Relaxed structures: GeSb2Te4

In GeSb2Te4, one Ge atom in 4 was replaced by Al, Ga or Au. All runs used one cell of 28 atoms, in which the atoms and the lattice relaxed.

Al substituting for Ge in GeSb2Te4 (R-3m), 1 in 4, relaxed in PBEsol (VASP):
28
Lattice="8.516 0.0061 0.0001 -4.2633 -7.372 -0.0001 -0.0037 -4.9127 -12.8649" pbc="T T T"
Te -2.198 -11.093 -11.314
Te 2.18 -11.087 -11.314
Te 4.254 -7.368 -11.274
Te -0.004 -7.304 -11.314
Te 4.241 -9.828 -9.181
Te 2.116 -6.149 -9.181
Te 6.371 -6.145 -9.177
Te -0.013 -9.831 -9.043
Sb -0.007 -4.917 -7.453
Sb -2.159 -8.592 -7.385
Sb 2.148 -8.583 -7.382
Sb 4.251 -4.937 -7.385
Sb -0.016 -7.35 -5.49
Sb 2.092 -3.705 -5.491
Sb 6.398 -3.703 -5.49
Sb 4.244 -7.373 -5.421
Te 4.254 -2.457 -3.835
Te -2.131 -6.143 -3.692
Te 2.12 -6.142 -3.693
Te -0.004 -2.462 -3.693
Te 4.261 -4.976 -1.563
Te 0.005 -4.91 -1.596
Te 2.076 -1.191 -1.563
Te 6.452 -1.188 -1.562
Ge 2.129 -3.684 -0.004
Ge 6.381 -3.684 -0.005
Al 0.002 -0.001 -0.006
Ge 4.255 -0.002 -0.005

Ga substituting for Ge in GeSb2Te4 (R-3m), 1 in 4, relaxed in PBEsol (VASP):
{"group": "R-3m", "cell": {"a": 8.492, "c": 38.703}, "sites": [["Ga", "3a", 0, 0, 0], ["Ge", "9e", 0, 0.5, 0], ["Sb", "6c", 0, 0, 0.1418], ["Sb", "18h", 0.0005, 0.5002, 0.1416], ["Te", "6c", 0, 0, 0.2918], ["Te", "6c", 0, 0, 0.429], ["Te", "18h", 0.0002, 0.5001, 0.5704], ["Te", "18h", 0.003, 0.5015, 0.7078]]}

Au substituting for Ge in GeSb2Te4 (R-3m), 1 in 4, relaxed in PBEsol (VASP):
{"group": "R-3m", "cell": {"a": 8.466, "c": 38.696}, "sites": [["Au", "3a", 0, 0, 0], ["Ge", "9e", 0, 0.5, 0], ["Sb", "6c", 0, 0, 0.145], ["Sb", "18h", 0.005, 0.5025, 0.1406], ["Te", "6c", 0, 0, 0.2915], ["Te", "6c", 0, 0, 0.4236], ["Te", "18h", 0.0009, 0.5004, 0.5694], ["Te", "18h", 0.0067, 0.5034, 0.7069]]}
